Trigonal AuGa4AlSb6 from first principles

This crystal was modelled from InGa4AlSb6 (P3m1; itself made from GaSb by substitution) by replacing In by Au.

Method
We optimised the atoms and lattice with plane-wave r2SCAN in our DFT code, keeping the symmetry. We then ran the hybrid HSE06 (VASP) on the result. For comparison we relaxed it with PBEsol (our DFT code) and the hybrid HISS+SOC (our DFT code).

Computing times, on virtual CPUs of a shared AMD EPYC server
Method | k-points | One run
r2SCAN (our DFT code) | 8×8×2 | 1.9 min on 1 CPU
PBEsol (our DFT code) | 8×8×2 | 68 s on 1 CPU
r2SCAN+D3(BJ)+SOC (our DFT code) | 8×8×2 | 2.4 min on 2 CPUs
HSE06 (VASP) | 8×8×2 | not given
HISS+SOC (our DFT code) | 8×8×2 | 6.4 min on 16 CPUs
One run is the wall time to compute the 12-atom cell from scratch, at fixed geometry with those k-points, plus any analysis of its bands, orbitals and charges, which differs between methods. HSE06 (VASP) takes its exact exchange from every second k-point along each axis.

HSE06 tends to make a metal's bands too wide and its moments too large, so a GGA is often nearer to measurement. HISS+SOC tends to make a metal's bands too wide and its moments too large, so a GGA is often nearer to measurement. HISS is a doubly range-separated hybrid on PBE, with exact exchange only at middle range. The density of states is a broadened average over interpolated bands, and can be 20% or more from the value at the Fermi level itself.

Structure
The crystal is trigonal, P3m1 (No. 156), with a = 4.326 Å, c = 21.439 Å. Its sites are Al 1a (0, 0, 0.9991); Ga 1b (1/3, 2/3, 0.1656), 1a (0, 0, 0.5018), 1b (1/3, 2/3, 0.6672), 1c (2/3, 1/3, 0.8324); Au 1c (2/3, 1/3, 0.3327); Sb 1b (1/3, 2/3, 0.0407), 1c (2/3, 1/3, 0.2072), 1a (0, 0, 0.3779), 1b (1/3, 2/3, 0.5430), 1c (2/3, 1/3, 0.7085), 1a (0, 0, 0.8740).

Stability
At 0 K, r2SCAN finds no imaginary vibration at the zone centre.

Properties
Formation energy (eV/atom): r2SCAN gives −0.159, PBEsol gives −0.058
Volume per atom (Å³): r2SCAN gives 28.95, PBEsol gives 28.61, HISS+SOC gives 28.44
Bulk modulus (GPa): PBEsol gives 54
Density of states within 0.4 eV of E_F (states/eV per atom): r2SCAN gives 0.25, HSE06 gives 0.20, PBEsol gives 0.26, HISS+SOC gives 0.19
Shear modulus (GPa): PBEsol gives 18
Debye temperature from elasticity (K): PBEsol gives 191

It has no band gap in r2SCAN. It has none in HSE06 or HISS+SOC either. VdW-DF2 in the program VASP disagrees on the volume per atom, giving 32.97 Å³.